Relaxed structures: Ga2Te3

Films of Ga2Te3 with (010) faces were cut to different thicknesses. Each has the bulk's composition, and bare surfaces. The in-plane lattice was held at the bulk's, and all atoms relaxed.

The (010) surface of Ga2Te3 (Cc), 6.4 Å film, relaxed in PBE (VASP):
10
Lattice="7.3262 0.0002 0 -2.3739 6.9613 0 0 0 17.4664" pbc="T T F"
Te 0.038 2.347 6.481
Te 2.658 5.997 6.51
Ga 2.183 3.566 7.196
Te -1.136 5.944 8.389
Ga -1.028 3.239 8.724
Ga 1.448 6.719 8.742
Te 3.715 2.463 9.077
Ga 7.033 0.085 10.271
Te 0.182 2.516 10.956
Te 2.514 5.827 10.985

The (010) surface of Ga2Te3 (Cc), 12.9 Å film, relaxed in PBE (VASP):
20
Lattice="7.3262 0.0002 0 -2.3739 6.9613 0 0 0 23.9063" pbc="T T F"
Te -0.065 2.419 6.342
Te 2.719 5.975 6.677
Ga 2.098 3.524 7.14
Te -1.229 5.974 8.517
Ga -1.055 3.235 8.644
Ga 1.333 6.718 8.785
Te 3.684 2.455 8.98
Ga 0.063 0.01 10.798
Te 0.154 2.602 10.869
Te 2.579 5.789 10.995
Te -1.084 5.789 12.912
Te 3.817 2.602 13.037
Ga 3.726 0.011 13.108
Te 0.021 2.455 14.927
Ga 4.996 6.719 15.121
Ga 2.608 3.235 15.262
Te 2.434 5.974 15.39
Ga 5.761 3.524 16.767
Te -0.945 5.975 17.23
Te 3.598 2.419 17.564

The (010) surface of Ga2Te3 (Cc), 19.3 Å film, relaxed in PBE (VASP):
30
Lattice="7.3262 0.0002 0 -2.3739 6.9613 0 0 0 30.3463" pbc="T T F"
Te -0.075 2.416 6.344
Te 2.696 5.981 6.651
Ga 2.088 3.528 7.13
Te -1.247 5.974 8.508
Ga -1.063 3.238 8.645
Ga 1.316 6.723 8.763
Te 3.672 2.458 8.973
Ga 0.044 0.008 10.79
Te 0.138 2.596 10.871
Te 2.559 5.783 10.966
Te -1.124 5.788 12.914
Te 3.855 2.581 13.065
Ga 1.313 6.954 13.065
Te -0.046 2.501 15.008
Ga 5.008 6.746 15.14
Ga 2.532 3.265 15.206
Te 2.43 5.982 15.338
Ga -1.163 3.473 17.281
Te -0.995 6.061 17.281
Te 3.726 2.308 17.432
Te 0.083 2.302 19.38
Te 2.615 6.077 19.475
Ga 2.52 3.489 19.556
Te -1.178 5.938 21.374
Ga 6.166 3.243 21.583
Ga 1.413 6.718 21.701
Te 3.603 2.493 21.838
Ga 6.938 0.048 23.217
Te 0.22 2.5 23.695
Te 2.401 5.897 24.002
